Relaxed structures: P

Biaxial strain was applied to pure P in the (010) plane. Positive strain is tensile. The atoms and the rest of the lattice relaxed, so that the only stress is the imposed one.

P (Cmce), -0.5% biaxial strain in the (010) plane, relaxed in PBE+D3(BJ) (GPAW):
{"group": "Cmce", "cell": {"a": 3.311, "b": 10.194, "c": 4.139}, "sites": [["P", "8f", 0, 0.1068, 0.5703]]}

P (Cmce), +0.5% biaxial strain in the (010) plane, relaxed in PBE+D3(BJ) (GPAW):
{"group": "Cmce", "cell": {"a": 3.344, "b": 10.186, "c": 4.18}, "sites": [["P", "8f", 0, 0.1065, 0.5724]]}

P (Cmce), +1% biaxial strain in the (010) plane, relaxed in PBE+D3(BJ) (GPAW):
{"group": "Cmce", "cell": {"a": 3.361, "b": 10.18, "c": 4.201}, "sites": [["P", "8f", 0, 0.1063, 0.5734]]}

P (Cmce), +1% biaxial strain in the (010) plane, other dimensions held, relaxed in PBE+D3(BJ) (GPAW):
{"group": "Cmce", "cell": {"a": 3.361, "b": 10.192, "c": 4.201}, "sites": [["P", "8f", 0, 0.1062, 0.5734]]}
